Relaxed structures: Sc4ZrFe5

Hydrostatic pressure was applied to Sc4ZrFe5. The atoms and the lattice relaxed at each pressure.

Sc4ZrFe5 (P4/mmm), spin-polarized, relaxed in r2SCAN (doubtful: the cell's symmetry or starting geometry may have kept it from a lower structure):
{"group": "P4/mmm", "cell": {"a": 3.228, "c": 16.355}, "sites": [["Fe", "1d", 0.5, 0.5, 0.5], ["Fe", "2h", 0.5, 0.5, 0.0922], ["Fe", "2h", 0.5, 0.5, 0.2999], ["Sc", "2g", 0, 0, 0.1955], ["Sc", "2g", 0, 0, 0.4021], ["Zr", "1a", 0, 0, 0]]}

Sc4ZrFe5 (P4/mmm), spin-polarized, relaxed in r2SCAN+rVV10 (doubtful: the cell's symmetry or starting geometry may have kept it from a lower structure):
{"group": "P4/mmm", "cell": {"a": 3.216, "c": 16.251}, "sites": [["Fe", "1d", 0.5, 0.5, 0.5], ["Fe", "2h", 0.5, 0.5, 0.0926], ["Fe", "2h", 0.5, 0.5, 0.2999], ["Sc", "2g", 0, 0, 0.1956], ["Sc", "2g", 0, 0, 0.402], ["Zr", "1a", 0, 0, 0]]}

Sc4ZrFe5 (P4/mmm), at 2 GPa, spin-polarized, relaxed in r2SCAN (doubtful: the cell's symmetry or starting geometry may have kept it from a lower structure):
{"group": "P4/mmm", "cell": {"a": 3.133, "c": 16.819}, "sites": [["Fe", "1d", 0.5, 0.5, 0.5], ["Fe", "2h", 0.5, 0.5, 0.0942], ["Fe", "2h", 0.5, 0.5, 0.2964], ["Sc", "2g", 0, 0, 0.1938], ["Sc", "2g", 0, 0, 0.3984], ["Zr", "1a", 0, 0, 0]]}

Sc4ZrFe5 (P4/mmm), at 2 GPa, spin-polarized, relaxed in PBEsol:
{"group": "P4/mmm", "cell": {"a": 3.077, "c": 15.358}, "sites": [["Fe", "1d", 0.5, 0.5, 0.5], ["Fe", "2h", 0.5, 0.5, 0.0983], ["Fe", "2h", 0.5, 0.5, 0.3022], ["Sc", "2g", 0, 0, 0.2011], ["Sc", "2g", 0, 0, 0.4002], ["Zr", "1a", 0, 0, 0]]}

Sc4ZrFe5 (P4/mmm), at 2 GPa, spin-polarized, relaxed in r2SCAN+rVV10 (doubtful: the cell's symmetry or starting geometry may have kept it from a lower structure):
{"group": "P4/mmm", "cell": {"a": 3.122, "c": 16.733}, "sites": [["Fe", "1d", 0.5, 0.5, 0.5], ["Fe", "2h", 0.5, 0.5, 0.0943], ["Fe", "2h", 0.5, 0.5, 0.2963], ["Sc", "2g", 0, 0, 0.1937], ["Sc", "2g", 0, 0, 0.3983], ["Zr", "1a", 0, 0, 0]]}

Sc4ZrFe5 (P4/mmm), at 4 GPa, spin-polarized, relaxed in r2SCAN (doubtful: the run may have ended in a false, metastable or unconverged electronic or spin state):
{"group": "P4/mmm", "cell": {"a": 3.205, "c": 15.144}, "sites": [["Fe", "1d", 0.5, 0.5, 0.5], ["Fe", "2h", 0.5, 0.5, 0.0997], ["Fe", "2h", 0.5, 0.5, 0.3098], ["Sc", "2g", 0, 0, 0.1999], ["Sc", "2g", 0, 0, 0.4011], ["Zr", "1a", 0, 0, 0]]}

Sc4ZrFe5 (P4/mmm), at 4 GPa, spin-polarized, relaxed in PBEsol:
{"group": "P4/mmm", "cell": {"a": 3.063, "c": 15.282}, "sites": [["Fe", "1d", 0.5, 0.5, 0.5], ["Fe", "2h", 0.5, 0.5, 0.0986], ["Fe", "2h", 0.5, 0.5, 0.3023], ["Sc", "2g", 0, 0, 0.2014], ["Sc", "2g", 0, 0, 0.4002], ["Zr", "1a", 0, 0, 0]]}

Sc4ZrFe5 (P4/mmm), at 4 GPa, spin-polarized, relaxed in r2SCAN+rVV10 (doubtful):
{"group": "P4/mmm", "cell": {"a": 3.271, "c": 15.084}, "sites": [["Fe", "1d", 0.5, 0.5, 0.5], ["Fe", "2h", 0.5, 0.5, 0.0971], ["Fe", "2h", 0.5, 0.5, 0.3077], ["Sc", "2g", 0, 0, 0.2031], ["Sc", "2g", 0, 0, 0.4017], ["Zr", "1a", 0, 0, 0]]}

Sc4ZrFe5 (P4/mmm), at 6 GPa, spin-polarized, relaxed in PBEsol:
{"group": "P4/mmm", "cell": {"a": 3.05, "c": 15.211}, "sites": [["Fe", "1d", 0.5, 0.5, 0.5], ["Fe", "2h", 0.5, 0.5, 0.0988], ["Fe", "2h", 0.5, 0.5, 0.3023], ["Sc", "2g", 0, 0, 0.2016], ["Sc", "2g", 0, 0, 0.4003], ["Zr", "1a", 0, 0, 0]]}

Sc4ZrFe5 (P4/mmm), at 6 GPa, spin-polarized, relaxed in r2SCAN+rVV10 (doubtful):
{"group": "P4/mmm", "cell": {"a": 3.244, "c": 15.014}, "sites": [["Fe", "1d", 0.5, 0.5, 0.5], ["Fe", "2h", 0.5, 0.5, 0.0978], ["Fe", "2h", 0.5, 0.5, 0.3077], ["Sc", "2g", 0, 0, 0.2033], ["Sc", "2g", 0, 0, 0.4018], ["Zr", "1a", 0, 0, 0]]}
